Monoclinic AgAuBr4 from first principles

The starting structure is a calculated one from the Alexandria database (agm005759327).

The geometry is from r2SCAN+D3(BJ) (VASP, 450 eV cutoff) under symmetry constraints. Single-point runs followed with the hybrid HSE06+D3(BJ) (VASP). Values from rev-vdW-DF2 (VASP) follow a separate relaxation.

Computing times, on virtual CPUs of a shared Intel Xeon server
Method | k-points | One run
r2SCAN+D3(BJ) (VASP) | 6×6×4 | not given
rev-vdW-DF2 (VASP) | 6×6×4 | not given
r2SCAN (GPAW) | 6×6×4 | 3.2 min on 6 CPUs
PBE0-1/3 (VASP) | 3×3×2 | not given
HSE06+D3(BJ) (VASP) | 3×3×2 | not given
HSE06+BSE (VASP) | 6×6×4 | not given
One run is the wall time to compute the 6-atom cell from scratch, at fixed geometry with those k-points, plus any analysis of its bands, orbitals and charges, which differs between methods. The time of a method with +BSE in its name includes its semilocal bands and screening, but not the run whose gap it borrows.

A machine-learned potential finds that this structure, once disturbed, distorts and gains at least 33 meV per atom. The formation energy's elemental references include the Br2 molecule. Optical values are for the mean permittivity over polarisations, from direct transitions, broadened by 0.1 eV or more, and lack excitons, local fields and phonons. They have a k-mesh of their own (10×10×6), which can leave them a few per cent off. For HSE06+D3(BJ) they come from the transitions of r2SCAN+D3(BJ), all moved by the difference between the direct gaps, which can jump by a few tenths of an eV where that gap changes its k-point or its bands. The onset of absorption is not the band gap. In tests on known crystals, it was typically 23% too low in PBEsol and 8% too low in r2SCAN, but 9% too high with the hybrid HSE06.

{"space_group": "C2/m (No. 12)", "abc_angstrom": [7.78, 6.91, 7.722], "angles": [90, 119.78, 90], "sites": [["Br", "4i", 0.2554, 0, 0.4002], ["Br", "4i", 0.7412, 0, 0.1454], ["Ag", "2a", 0, 0, 0], ["Au", "2c", 0, 0, 0.5]]}

Ag has 4 Br at 2.72 to 2.75 Å; Au has 4 Br at 2.46 Å.

At 0 K, rev-vdW-DF2 finds almost no stiffness against one strain.

Property | r2SCAN+D3(BJ) | HSE06+D3(BJ) | rev-vdW-DF2
Band gap (eV) | 0.28 | 1.02 | 0.12
Formation energy (eV/atom) | −0.435 | n/a | −0.400
Volume per atom (Å³) | 30.03 | n/a | 30.17
Onset of strong absorption (10 per μm), in eV | 0.78 | 1.48 | 0.62
Reflectance at 589 nm (%) | 26.1 | 45.7 | 22.0
Refractive index at 589 nm | 2.40 | 0.67 | 1.74

PBE0-1/3 typically makes a semiconductor's gap 1.1 eV too wide. The hybrid PBE0-1/3 in the program VASP disagrees on the band gap, giving 2.20 eV. Excitons were added by the Bethe-Salpeter equation (HSE06+BSE, in VASP), on r2SCAN bands moved rigidly to the gap of HSE06+D3(BJ). In tests, such excitons' binding energies lay 10 to 90% above those of published calculations. The ions are held still. In a polar crystal their screening weakens the real binding, at times severalfold if it is well under 1 eV. HSE06's gap is often 1 to 3 eV too narrow in a wide-gap crystal, and about 1 eV in a thin film, which puts the excitons too low by as much, and an index up to 15% too high. In HSE06+BSE, the lowest direct exciton's binding energy is 0.34 eV, the lowest bright exciton's energy is 1.20 eV and the onset of strong absorption is 1.06 eV. The binding energy counts from the smallest direct gap, and that exciton is dark or weak.